Relaxed structures: K2MoCl3Br3

A uniaxial stress strained K2MoCl3Br3 along [0001]. Positive strain is tensile. Indices refer to the conventional cell of the ordered crystal (R3m). On the cubic axes of the simpler crystal in which Cl and Br aren't told apart, [0001] is of the type <111>. The atoms and the rest of the lattice relaxed, so that the only stress is the imposed one.

K2MoCl3Br3 (R3m), spin-polarized, unstable to distortion according to a learned potential, relaxed in PBE (GPAW):
{"group": "R3m", "cell": {"a": 7.326, "c": 17.753}, "sites": [["Br", "9b", 0.0065, 0.5033, 0.7478], ["Cl", "9b", 0.1786, 0.3571, 0.587], ["K", "3a", 0, 0, 0.2491], ["K", "3a", 0, 0, 0.7495], ["Mo", "3a", 0, 0, 0.9972]]}

K2MoCl3Br3 (R3m), -0.75% uniaxial strain along [0001], spin-polarized, relaxed in PBE (GPAW):
{"group": "R3m", "cell": {"a": 7.341, "c": 17.621}, "sites": [["Br", "9b", 0.0069, 0.5034, 0.7482], ["Cl", "9b", 0.1788, 0.3577, 0.5865], ["K", "3a", 0, 0, 0.2495], ["K", "3a", 0, 0, 0.7492], ["Mo", "3a", 0, 0, 0.9972]]}

K2MoCl3Br3 (R3m), -1.5% uniaxial strain along [0001], spin-polarized, relaxed in PBE (GPAW):
{"group": "R3m", "cell": {"a": 7.358, "c": 17.487}, "sites": [["Br", "9b", 0.0073, 0.5036, 0.7486], ["Cl", "9b", 0.1791, 0.3582, 0.586], ["K", "3a", 0, 0, 0.2499], ["K", "3a", 0, 0, 0.7488], ["Mo", "3a", 0, 0, 0.9972]]}

K2MoCl3Br3 (R3m), -2.25% uniaxial strain along [0001], spin-polarized, relaxed in PBE (GPAW):
{"group": "R3m", "cell": {"a": 7.376, "c": 17.354}, "sites": [["Br", "9b", 0.0077, 0.5039, 0.7491], ["Cl", "9b", 0.1794, 0.3589, 0.5856], ["K", "3a", 0, 0, 0.2504], ["K", "3a", 0, 0, 0.7483], ["Mo", "3a", 0, 0, 0.9972]]}

K2MoCl3Br3 (R3m), -2.25% uniaxial strain along [0001], other dimensions held, spin-polarized, relaxed in PBE (GPAW):
{"group": "R3m", "cell": {"a": 7.326, "c": 17.354}, "sites": [["Br", "9b", 0.0061, 0.5031, 0.7492], ["Cl", "9b", 0.1784, 0.3568, 0.5857], ["K", "3a", 0, 0, 0.2501], ["K", "3a", 0, 0, 0.7479], ["Mo", "3a", 0, 0, 0.9973]]}
